Relaxed structures: Cd5ZnS2Se4

One point defect at a time was put into Cd5ZnS2Se4: Se-on-S antisite (site 2 of 2); S interstitial; Zn interstitial. The perfect cell has 36 atoms. Its lattice was held, and the atoms relaxed.

Cd5ZnS2Se4 (Cm), relaxed in r2SCAN:
{"group": "Cm", "cell": {"a": 15.619, "b": 4.215, "c": 10.06, "beta": 105.43}, "sites": [["Cd", "2a", 0.0503, 0.5, 0.11], ["Cd", "2a", 0.1094, 0.5, 0.7293], ["Cd", "2a", 0.2222, 0, 0.4424], ["Cd", "2a", 0.2814, 0, 0.0481], ["Cd", "2a", 0.3912, 0.5, 0.7811], ["S", "2a", 0.2647, 0.5, 0.8989], ["S", "2a", 0.4845, 0, 0.8503], ["Se", "2a", 0.0904, 0, 0.5636], ["Se", "2a", 0.1527, 0, 0.1738], ["Se", "2a", 0.3263, 0.5, 0.5107], ["Se", "2a", 0.4304, 0, 0.2526], ["Zn", "2a", 0.4447, 0.5, 0.3909]]}

Cd5ZnS2Se4 (Cm), relaxed in PBEsol:
{"group": "Cm", "cell": {"a": 15.488, "b": 4.18, "c": 9.977, "beta": 105.47}, "sites": [["Cd", "2a", 0.0503, 0.5, 0.1096], ["Cd", "2a", 0.1095, 0.5, 0.7296], ["Cd", "2a", 0.2222, 0, 0.4427], ["Cd", "2a", 0.2811, 0, 0.0477], ["Cd", "2a", 0.3913, 0.5, 0.7815], ["S", "2a", 0.2647, 0.5, 0.899], ["S", "2a", 0.4845, 0, 0.8501], ["Se", "2a", 0.0906, 0, 0.564], ["Se", "2a", 0.1528, 0, 0.174], ["Se", "2a", 0.3263, 0.5, 0.511], ["Se", "2a", 0.4303, 0, 0.252], ["Zn", "2a", 0.4447, 0.5, 0.3905]]}

Cd5ZnS2Se4 (Cm), relaxed in r2SCAN+D3(BJ)-ATM:
{"group": "Cm", "cell": {"a": 15.56, "b": 4.197, "c": 10.019, "beta": 105.46}, "sites": [["Cd", "2a", 0.0503, 0.5, 0.1102], ["Cd", "2a", 0.1094, 0.5, 0.7296], ["Cd", "2a", 0.222, 0, 0.4425], ["Cd", "2a", 0.2816, 0, 0.048], ["Cd", "2a", 0.3912, 0.5, 0.7809], ["S", "2a", 0.2648, 0.5, 0.8987], ["S", "2a", 0.4845, 0, 0.8504], ["Se", "2a", 0.0903, 0, 0.5637], ["Se", "2a", 0.1529, 0, 0.1736], ["Se", "2a", 0.3263, 0.5, 0.5106], ["Se", "2a", 0.4304, 0, 0.2528], ["Zn", "2a", 0.4447, 0.5, 0.3909]]}

A neutral Se-on-S antisite (site 2 of 2) in Cd5ZnS2Se4 (Cm), 36-atom cell, relaxed in r2SCAN:
36
Lattice="-7.8097 -6.3232 0.0071 7.8097 -6.3232 -0.0071 -2.6673 0 9.6995" pbc="T T T"
Cd 4.273 -8.431 0.454
Cd -3.545 -6.333 0.474
Cd 4.264 -4.205 0.467
Cd 0.493 -10.534 1.07
Cd 0.493 -6.328 1.07
Cd 0.495 -2.108 1.158
Se 1.928 -8.431 1.682
Se -5.883 -6.313 1.696
Se 1.927 -4.226 1.689
Se -1.76 -10.538 2.451
Se -1.76 -6.324 2.451
Se -1.785 -2.108 2.47
Zn -1.902 -8.431 3.791
Zn 5.903 -6.318 3.79
Zn -1.906 -4.221 3.797
Cd 2.287 -8.431 4.287
Cd -5.506 -6.32 4.287
Cd 2.304 -4.219 4.28
Se 3.733 -6.323 4.94
Se -4.077 -4.216 4.947
Se -4.072 -8.431 4.953
Se -0.077 -4.227 5.447
Se -0.091 -8.431 5.465
Se -7.887 -6.312 5.454
Cd -0.162 -2.108 7.032
Cd -0.246 -10.543 7.065
Cd -0.246 -6.319 7.065
Cd -3.767 -8.431 7.571
Cd 3.977 -6.258 7.557
Cd -3.833 -4.281 7.564
S -2.507 -10.526 8.252
S -2.507 -6.336 8.252
Se -2.51 -2.108 8.252
S -6.047 -8.431 8.723
S 1.709 -6.312 8.721
S -6.101 -4.227 8.728

A neutral Se-on-S antisite (site 2 of 2) in Cd5ZnS2Se4 (Cm), 36-atom cell, relaxed in PBEsol:
36
Lattice="-7.7439 -6.2706 0.0101 7.7439 -6.2706 -0.0101 -2.6486 0 9.6194" pbc="T T T"
Cd 4.235 -8.361 0.444
Cd -3.518 -6.281 0.467
Cd 4.226 -4.17 0.457
Cd 0.488 -10.445 1.058
Cd 0.488 -6.276 1.058
Cd 0.489 -2.09 1.147
Se 1.913 -8.361 1.669
Se -5.834 -6.259 1.684
Se 1.91 -4.192 1.674
Se -1.747 -10.45 2.426
Se -1.747 -6.272 2.426
Se -1.773 -2.09 2.446
Zn -1.887 -8.361 3.757
Zn 5.853 -6.265 3.752
Zn -1.891 -4.186 3.762
Cd 2.282 -4.185 4.246
Cd 2.264 -8.361 4.253
Cd -5.462 -6.266 4.256
Se -4.041 -8.361 4.916
Se 3.698 -6.271 4.9
Se -4.046 -4.18 4.91
Se -0.091 -8.361 5.424
Se -7.819 -6.259 5.415
Se -0.076 -4.192 5.405
Cd -0.246 -10.456 7.01
Cd -0.246 -6.266 7.01
Cd -0.159 -2.09 6.975
Cd -3.738 -8.361 7.512
Cd 3.939 -6.204 7.496
Cd -3.805 -4.247 7.506
S -2.488 -10.438 8.183
S -2.488 -6.283 8.183
Se -2.491 -2.09 8.182
S 1.692 -6.259 8.649
S -5.997 -8.361 8.653
S -6.052 -4.192 8.659

A neutral Se-on-S antisite (site 2 of 2) in Cd5ZnS2Se4 (Cm), 36-atom cell, relaxed in r2SCAN+D3(BJ)-ATM:
36
Lattice="-7.78 -6.295 0.0087 7.78 -6.295 -0.0087 -2.6592 0 9.6594" pbc="T T T"
Cd 4.26 -8.393 0.449
Cd -3.528 -6.305 0.472
Cd 4.252 -4.186 0.463
Cd 0.489 -10.487 1.068
Cd 0.489 -6.3 1.068
Cd 0.491 -2.098 1.156
Se 1.923 -8.393 1.673
Se -5.858 -6.284 1.688
Se 1.922 -4.208 1.679
Se -1.754 -10.491 2.443
Se -1.754 -6.296 2.443
Se -1.78 -2.098 2.462
Zn -1.896 -8.393 3.775
Zn 5.879 -6.29 3.772
Zn -1.901 -4.202 3.781
Cd 2.274 -8.393 4.269
Cd -5.489 -6.291 4.271
Cd 2.291 -4.2 4.262
Se -4.057 -8.393 4.932
Se 3.717 -6.295 4.917
Se -4.063 -4.197 4.926
Se -0.093 -8.393 5.443
Se -7.859 -6.284 5.433
Se -0.079 -4.208 5.424
Cd -0.248 -10.497 7.038
Cd -0.248 -6.29 7.038
Cd -0.163 -2.098 7.004
Cd -3.753 -8.393 7.538
Cd 3.96 -6.23 7.523
Cd -3.82 -4.262 7.532
S -2.499 -10.479 8.219
S -2.499 -6.307 8.219
Se -2.502 -2.098 8.219
S -6.024 -8.393 8.686
S 1.701 -6.283 8.683
S -6.079 -4.208 8.692

A neutral S interstitial in Cd5ZnS2Se4 (Cm), 36-atom cell, relaxed in r2SCAN:
37
Lattice="-7.8097 -6.3232 0.0071 7.8097 -6.3232 -0.0071 -2.6673 0 9.6995" pbc="T T T"
Cd 4.1 -8.38 0.31
Cd -3.501 -6.235 0.51
Cd 4.302 -4.194 0.518
Cd 0.676 -1.96 1.026
Cd 0.523 -10.46 1.156
Cd 0.52 -6.211 1.189
Se 1.943 -8.339 1.77
Se -5.79 -6.187 1.794
Se 1.983 -4.122 1.757
S 6.131 -7.246 1.918
Se -1.753 -3.212 1.956
Se -1.742 -10.351 2.504
Se -1.754 -6.387 2.521
Zn -1.924 -8.382 3.917
Zn 5.884 -6.093 3.879
Zn -1.953 -4.4 4.035
Cd 2.327 -8.388 4.365
Cd -5.521 -6.287 4.398
Cd 2.301 -4.171 4.355
Se 3.746 -6.267 5.027
Se -4.084 -8.388 5.076
Se -4.103 -4.187 5.109
Se -0.081 -8.376 5.528
Se -7.925 -6.308 5.501
Se -0.078 -4.17 5.541
Cd -0.333 -10.523 7.054
Cd -0.32 -6.268 7.114
Cd -0.239 -2.06 7.131
Cd -3.813 -8.373 7.696
Cd 4.003 -6.258 7.654
Cd -3.811 -4.163 7.728
S -2.537 -10.483 8.342
S -2.514 -2.042 8.263
S -2.539 -6.27 8.37
S 1.672 -6.227 8.674
S -6.175 -4.214 8.652
S -6.107 -8.376 8.798

A neutral S interstitial in Cd5ZnS2Se4 (Cm), 36-atom cell, relaxed in PBEsol:
37
Lattice="-7.7439 -6.2706 0.0101 7.7439 -6.2706 -0.0101 -2.6486 0 9.6194" pbc="T T T"
Cd 4.07 -8.303 0.334
Cd -3.474 -6.176 0.501
Cd 4.253 -4.153 0.506
Cd 0.663 -1.919 1.006
Cd 0.518 -10.365 1.134
Cd 0.512 -6.149 1.172
Se 1.953 -4.07 1.735
Se 1.918 -8.261 1.761
Se -5.738 -6.121 1.785
Se -1.725 -3.237 1.924
S -1.657 -0.928 1.889
Se -1.73 -10.287 2.47
Se -1.743 -6.329 2.494
Zn 5.836 -6.066 3.839
Zn -1.91 -8.325 3.875
Zn -1.941 -4.36 4.02
Cd 2.301 -8.32 4.333
Cd 2.277 -4.139 4.31
Cd -5.476 -6.237 4.366
Se -4.053 -8.322 5.032
Se 3.709 -6.216 4.982
Se -4.08 -4.153 5.082
Se -0.084 -8.305 5.482
Se -7.856 -6.258 5.465
Se -0.069 -4.138 5.507
Cd -0.325 -10.434 6.997
Cd -0.315 -6.219 7.064
Cd -0.236 -2.044 7.079
Cd -3.782 -8.303 7.631
Cd 3.963 -6.201 7.588
Cd -3.785 -4.127 7.679
S -2.497 -2.022 8.186
S -2.515 -10.394 8.264
S -2.519 -6.218 8.297
S 1.659 -6.176 8.612
S -6.126 -4.164 8.594
S -6.054 -8.3 8.729

A neutral S interstitial in Cd5ZnS2Se4 (Cm), 36-atom cell, relaxed in r2SCAN+D3(BJ)-ATM:
37
Lattice="-7.78 -6.295 0.0087 7.78 -6.295 -0.0087 -2.6592 0 9.6594" pbc="T T T"
Cd 4.081 -8.341 0.294
Cd -3.481 -6.202 0.508
Cd 4.293 -4.18 0.513
Cd 0.681 -1.948 1.029
Cd 0.521 -10.413 1.156
Cd 0.518 -6.181 1.191
Se 1.983 -4.104 1.75
Se 1.941 -8.3 1.762
Se -5.76 -6.154 1.793
S 6.104 -7.211 1.892
Se -1.744 -3.204 1.935
Se -1.735 -10.304 2.496
Se -1.748 -6.359 2.515
Zn -1.92 -8.345 3.906
Zn 5.859 -6.073 3.854
Zn -1.949 -4.374 4.016
Cd 2.314 -8.352 4.348
Cd 2.292 -4.155 4.339
Cd -5.5 -6.259 4.387
Se 3.734 -6.243 5.004
Se -4.069 -8.352 5.061
Se -4.086 -4.166 5.093
Se -0.082 -8.339 5.506
Se -7.898 -6.287 5.474
Se -0.078 -4.147 5.514
Cd -0.343 -10.481 7.018
Cd -0.332 -6.236 7.081
Cd -0.239 -2.052 7.105
Cd 3.986 -6.232 7.622
Cd -3.802 -8.337 7.67
Cd -3.799 -4.141 7.703
S -2.504 -2.033 8.234
S -2.53 -10.438 8.312
S -2.534 -6.241 8.342
S 1.66 -6.195 8.626
S -6.159 -4.197 8.609
S -6.087 -8.338 8.766

A neutral Zn interstitial in Cd5ZnS2Se4 (Cm), 36-atom cell, relaxed in r2SCAN:
37
Lattice="-7.8097 -6.3232 0.0071 7.8097 -6.3232 -0.0071 -2.6673 0 9.6995" pbc="T T T"
Cd 4.308 -8.426 0.431
Cd 4.308 -4.22 0.431
Cd -3.539 -6.323 0.459
Cd 0.463 -6.323 1.049
Cd 0.478 -10.582 1.051
Cd 0.478 -2.065 1.051
Se 1.897 -8.463 1.682
Se -5.869 -6.323 1.698
Se 1.897 -4.184 1.682
Zn 3.62 -6.323 2.223
Se -1.765 -6.323 2.446
Se -1.727 -10.479 2.466
Se -1.727 -2.168 2.466
Zn 5.885 -6.323 3.733
Zn -1.885 -8.401 3.798
Zn -1.885 -4.245 3.798
Cd 2.277 -8.467 4.328
Cd -5.538 -6.323 4.309
Cd 2.277 -4.179 4.328
Se -4.063 -8.417 4.954
Se 3.729 -6.323 5.018
Se -4.063 -4.229 4.954
Se -7.93 -6.323 5.447
Se -0.096 -8.437 5.476
Se -0.096 -4.209 5.476
Cd -0.255 -6.323 7.047
Cd -0.232 -10.555 7.066
Cd -0.232 -2.091 7.066
Cd -3.787 -8.428 7.575
Cd 4.058 -6.323 7.637
Cd -3.787 -4.218 7.575
S -2.501 -10.526 8.244
S -2.514 -6.323 8.242
S -2.501 -2.12 8.244
S 1.726 -6.323 8.638
S -6.074 -8.432 8.718
S -6.074 -4.214 8.718

A neutral Zn interstitial in Cd5ZnS2Se4 (Cm), 36-atom cell, relaxed in PBEsol:
37
Lattice="-7.7439 -6.2706 0.0101 7.7439 -6.2706 -0.0101 -2.6486 0 9.6194" pbc="T T T"
Cd 4.254 -8.376 0.422
Cd 4.254 -4.165 0.422
Cd -3.512 -6.271 0.453
Cd 0.458 -10.504 1.039
Cd 0.474 -6.271 1.034
Cd 0.458 -2.038 1.039
Se 1.875 -8.403 1.663
Se -5.819 -6.271 1.689
Se 1.875 -4.138 1.663
Zn 3.585 -6.271 2.209
Se -1.732 -10.404 2.441
Se -1.745 -6.271 2.414
Se -1.732 -2.137 2.441
Zn 5.832 -6.271 3.716
Zn -1.866 -8.331 3.761
Zn -1.866 -4.211 3.761
Cd 2.269 -8.382 4.28
Cd -5.488 -6.271 4.279
Cd 2.269 -4.159 4.28
Se -4.029 -8.35 4.913
Se -4.029 -4.191 4.913
Se 3.701 -6.271 5
Se -0.085 -8.367 5.428
Se -7.857 -6.271 5.41
Se -0.085 -4.174 5.428
Cd -0.234 -10.465 7.007
Cd -0.245 -6.271 6.99
Cd -0.234 -2.077 7.007
Cd -3.754 -8.356 7.512
Cd -3.754 -4.185 7.512
Cd 4.01 -6.271 7.601
S -2.482 -10.437 8.174
S -2.489 -6.271 8.167
S -2.482 -2.104 8.174
S -6.023 -8.356 8.64
S 1.699 -6.271 8.598
S -6.023 -4.186 8.64

A neutral Zn interstitial in Cd5ZnS2Se4 (Cm), 36-atom cell, relaxed in r2SCAN+D3(BJ)-ATM:
37
Lattice="-7.78 -6.295 0.0087 7.78 -6.295 -0.0087 -2.6592 0 9.6594" pbc="T T T"
Cd 4.292 -8.391 0.427
Cd 4.292 -4.199 0.427
Cd -3.521 -6.295 0.457
Cd 0.47 -10.54 1.048
Cd 0.463 -6.295 1.047
Cd 0.47 -2.05 1.048
Se 1.89 -8.43 1.671
Se -5.842 -6.295 1.693
Se 1.89 -4.16 1.671
Zn 3.602 -6.295 2.211
Se -1.757 -6.295 2.437
Se -1.723 -10.432 2.459
Se -1.723 -2.158 2.459
Zn 5.857 -6.295 3.715
Zn -1.878 -8.362 3.783
Zn -1.878 -4.228 3.783
Cd 2.266 -8.428 4.307
Cd -5.521 -6.295 4.296
Cd 2.266 -4.162 4.307
Se -4.047 -8.38 4.933
Se -4.047 -4.21 4.933
Se 3.714 -6.295 4.999
Se -7.904 -6.295 5.425
Se -0.095 -8.399 5.453
Se -0.095 -4.191 5.453
Cd -0.233 -10.508 7.038
Cd -0.256 -6.295 7.021
Cd -0.233 -2.082 7.038
Cd -3.774 -8.39 7.542
Cd -3.774 -4.2 7.542
Cd 4.042 -6.295 7.607
S -2.492 -10.478 8.21
S -2.505 -6.295 8.209
S -2.492 -2.112 8.21
S 1.719 -6.295 8.602
S -6.051 -8.393 8.68
S -6.051 -4.197 8.68
